Computed properties of Hf2TiCrN4 (Pmm2)

The starting structure is that of TiN (Fm-3m), with 1/2 of the Ti replaced by Hf and 1/4 of the Ti replaced by Cr in one ordered arrangement.

Structure relaxed by PBEsol in the program GPAW. Also run on that structure: the hybrid HSE06 (VASP). Relaxed separately: the machine-learned potential SevenNet-l3i5.

Computing times, on virtual CPUs of a shared Intel Xeon server
Method | k-points | One run
PBEsol (GPAW) | 12×8×6 | 4.4 min on 8 CPUs
r2SCAN (VASP) | 12×8×6 | not given
HSE06 (VASP) | 7×5×3 | not given
SevenNet-l3i5 | n/a | under 1 s on 1 CPU
One run is the wall time to compute the 8-atom cell from scratch, at fixed geometry with those k-points, plus any analysis of its bands, orbitals and charges, which differs between methods.

The density of states is a broadened average over interpolated bands, and can be 20% or more from the value at the Fermi level itself. Bulk Hf2TiCrN4 was computed with parallel spins. At its relaxed geometry under PBEsol, one antiparallel start ends about 190 meV per magnetic atom higher, and no other order was tried. A review of the runs doubts the spin moment per atom from PBEsol (GPAW), as the k-mesh, or the interpolation on it, may be too coarse.

The crystal is orthorhombic (Pmm2). Its primitive cell in fractional coordinates:
a, b, c = 3.086, 4.394, 6.078 Å; α, β, γ = 90°, 90°, 90°
N 0 0.5 0.9922
N 0.5 0 0.7385
N 0 0.5 0.5173
N 0.5 0 0.2546
Ti 0 0 0.5064
Cr 0.5 0.5 0.7423
Hf 0 0 0.9872
Hf 0.5 0.5 0.2615

At 0 K, SevenNet-l3i5 finds it unstable, with imaginary vibration at the zone centre (down to 76i cm⁻¹).

Formation energy (eV/atom): SevenNet-l3i5 gives −1.401
Spin moment per atom (μB): PBEsol gives 0.24, HSE06 gives 0.37
Volume per atom (Å³): PBEsol gives 10.30, SevenNet-l3i5 gives 10.66
Density of states at E_F (states/eV per atom): PBEsol gives 0.39

It has no band gap in PBEsol, and the states at the Fermi level are mainly Cr d and Ti d.